Relaxed structures: MgAl2TiO6

One point defect at a time was put into MgAl2TiO6: O vacancy (next to 1 Al); Mg vacancy. The perfect cell has 40 atoms. Its lattice was held, and the atoms relaxed.

A neutral O vacancy (next to 1 Al) in MgAl2TiO6 (P-3m1), 40-atom cell, spin-polarized, relaxed in r2SCAN (VASP):
{"group": "P3m1", "cell": {"a": 5.996, "c": 13.899}, "sites": [["Al", "1a", 0, 0, 0.3025], ["Al", "1c", "2/3", "1/3", 0.7107], ["Al", "3d", 0.166, 0.332, 0.7027], ["Al", "3d", 0.5001, 0.0003, 0.2987], ["Mg", "1b", "1/3", "2/3", 0.5003], ["Mg", "3d", 0.3477, 0.1739, 0.5064], ["O", "1a", 0, 0, 0.0647], ["O", "1b", "1/3", "2/3", 0.2619], ["O", "1b", "1/3", "2/3", 0.7376], ["O", "1c", "2/3", "1/3", 0.5872], ["O", "1c", "2/3", "1/3", 0.9242], ["O", "3d", 0.1637, 0.3274, 0.579], ["O", "3d", 0.1673, 0.3345, 0.9258], ["O", "3d", 0.3305, 0.1652, 0.7419], ["O", "3d", 0.3334, 0.1667, 0.261], ["O", "3d", 0.5004, 0.0008, 0.0653], ["O", "3d", 0.5016, 0.0032, 0.4221], ["Ti", "1b", "1/3", "2/3", 0.9979], ["Ti", "3d", 0.3327, 0.1663, 0.9949]]}

A neutral O vacancy (next to 1 Al) in MgAl2TiO6 (P-3m1), 40-atom cell, spin-polarized, relaxed in PBEsol (VASP):
{"group": "P3m1", "cell": {"a": 5.992, "c": 14.022}, "sites": [["Al", "1a", 0, 0, 0.3088], ["Al", "1c", "2/3", "1/3", 0.7122], ["Al", "3d", 0.166, 0.332, 0.7035], ["Al", "3d", 0.5001, 0.0003, 0.3017], ["Mg", "1b", "1/3", "2/3", 0.5025], ["Mg", "3d", 0.3472, 0.1736, 0.5085], ["O", "1a", 0, 0, 0.0583], ["O", "1b", "1/3", "2/3", 0.2636], ["O", "1b", "1/3", "2/3", 0.7389], ["O", "1c", "2/3", "1/3", 0.589], ["O", "1c", "2/3", "1/3", 0.9201], ["O", "3d", 0.1638, 0.3276, 0.5804], ["O", "3d", 0.1676, 0.3351, 0.9222], ["O", "3d", 0.33, 0.165, 0.7435], ["O", "3d", 0.3325, 0.1662, 0.2634], ["O", "3d", 0.5007, 0.0015, 0.0597], ["O", "3d", 0.5015, 0.0029, 0.4246], ["Ti", "1b", "1/3", "2/3", 0.9961], ["Ti", "3d", 0.3318, 0.1659, 0.9895]]}

A neutral Mg vacancy in MgAl2TiO6 (P-3m1), 40-atom cell, spin-polarized, relaxed in r2SCAN (VASP):
{"group": "P-3m1", "cell": {"a": 5.996, "c": 13.899}, "sites": [["Al", "2d", "1/3", "2/3", 0.7053], ["Al", "6i", 0.1682, 0.3363, 0.2922], ["Mg", "3f", 0, 0.5, 0.5], ["O", "2c", 0, 0, 0.2571], ["O", "2d", "1/3", "2/3", 0.5833], ["O", "2d", "1/3", "2/3", 0.9322], ["O", "6i", 0.0022, 0.5011, 0.7486], ["O", "6i", 0.1664, 0.3328, 0.0685], ["O", "6i", 0.1812, 0.3624, 0.4144], ["Ti", "1a", 0, 0, 0], ["Ti", "3e", 0, 0.5, 0]]}

A neutral Mg vacancy in MgAl2TiO6 (P-3m1), 40-atom cell, spin-polarized, relaxed in PBEsol (VASP):
{"group": "P-3m1", "cell": {"a": 5.992, "c": 14.022}, "sites": [["Al", "2d", "1/3", "2/3", 0.7046], ["Al", "6i", 0.1682, 0.3365, 0.2936], ["Mg", "3f", 0, 0.5, 0.5], ["O", "2c", 0, 0, 0.2571], ["O", "2d", "1/3", "2/3", 0.583], ["O", "2d", "1/3", "2/3", 0.9329], ["O", "6i", 0.0022, 0.5011, 0.7487], ["O", "6i", 0.1665, 0.3329, 0.0676], ["O", "6i", 0.1809, 0.3619, 0.4151], ["Ti", "1a", 0, 0, 0], ["Ti", "3e", 0, 0.5, 0]]}
